Crystal record: Rb6Te2Se (Immm)

Rb6Te2Se was modelled from Rb2Se (Fm-3m) by replacing 66.7% of the Se by Te in an ordered pattern.

We optimised the atoms and lattice with plane-wave PBEsol in VASP, keeping the symmetry. For comparison we relaxed it with the machine-learned potential PET-OMAD-S and LDA (Quantum ESPRESSO).

Computing times, on virtual CPUs of a shared server
Method | k-points | One run
PBEsol (VASP) | 4×4×4 | not given
LDA (Quantum ESPRESSO) | 4×4×4 | 2.6 min on 4 CPUs
PET-OMAD-S | n/a | under 1 s on 1 CPU
One run is the wall time to compute the 9-atom cell from scratch, at fixed geometry with those k-points, plus any analysis of its bands, orbitals and charges, which differs between methods.

Spin-orbit coupling is left out of the properties listed below, though the crystal holds Te. The thermal expansion is from quasi-harmonic theory to first order, for the perfect crystal. Against 85 measured crystals, PBEsol's mean coefficient was typically 8% off in insulators and 12% in metals, mostly too low, and one time in ten a quarter off or more. The phonons were computed in supercells, with k-meshes of their own. The learned potential's expansion is only a rough guide: typically 10% off PBEsol's, and at times a third or more.

The crystal is orthorhombic (Immm). Its primitive cell in extended XYZ format, in Å:
9
Lattice="0 4.1386 4.1386 8.2923 0 0 -4.1461 4.1274 -8.266" pbc="T T T"
Se 0 0 0
Te 0 4.148 -4.148
Te 4.146 4.118 0.021
Rb 6.332 2.069 2.069
Rb -2.13 6.265 -2.127
Rb 2.016 2.001 -2.001
Rb 1.961 2.069 2.069
Rb 2.13 6.265 -2.127
Rb 6.276 2.001 -2.001

Method | Band gap (eV) | Formation energy (eV/atom) | Volume per atom (Å³) | Mean linear thermal expansion coefficient at 300 K (10⁻⁶/K)
PBEsol | 1.85 | −1.005 | 47.26 | 28.4
PET-OMAD-S | n/a | −1.003 | 47.10 | 31.8
LDA | 1.76 | n/a | 44.30 | n/a

In PBEsol the gap is nearly direct in this ordered cell; the valence edge is mainly Te p and Se p; the conduction edge is mainly Rb s and Te s.

At 0 K, PBEsol finds no imaginary vibration at the zone centre. Its PBEsol energy of mixing from Rb2Se and Rb2Te in the Fm-3m structure is +5 meV/atom.